Crystal record: Bi2Nb2TeSe7 (Pm)

Bi2Nb2TeSe7 was modelled from BiNbTe4 (Pmn21; itself made from WTe2 by substitution) by replacing 87.5% of the Te by Se in an ordered pattern.

How was it computed?
GPAW relaxed the cell in PBE+D3(BJ), with GPAW's PBE PAW data sets, plane waves to 500 eV, Gaussian smearing of 0.1 eV, D3(BJ) dispersion.

Computing times, on virtual CPUs of a shared server
Method | k-points | One run
PBE+D3(BJ) (GPAW) | 9×4×3 | 3.7 min on 8 CPUs
SCAN (VASP) | 9×4×3 | not given
One run is the wall time to compute the 12-atom cell from scratch, at fixed geometry with those k-points, plus any analysis of its bands, orbitals and charges, which differs between methods.

Where are the atoms?
data_Bi2Nb2TeSe7
_symmetry_space_group_name_H-M 'Pm'
_symmetry_Int_Tables_number 6
_cell_length_a 7.056
_cell_length_b 3.678
_cell_length_c 12.108
_cell_angle_alpha 90
_cell_angle_beta 90.08
_cell_angle_gamma 90
loop_
_atom_site_label
_atom_site_fract_x
_atom_site_fract_y
_atom_site_fract_z
Nb1 0.386 0.5 0.0165
Nb2 0.6162 0 0.527
Se1 0.6838 0.5 0.8684
Te1 0.3174 0 0.3587
Se2 0.7458 0.5 0.3881
Se3 0.2596 0 0.8779
Se4 0.8881 0 0.6542
Se5 0.111 0.5 0.1386
Se6 0.5627 0 0.1305
Se7 0.4395 0.5 0.6376
Bi1 0.0911 0.5 0.506
Bi2 0.8988 0 0.9869

What does the calculation predict?
Property | PBE+D3(BJ)
Formation energy (eV/atom) | −0.445
Volume per atom (Å³) | 26.19

It has no band gap in PBE+D3(BJ).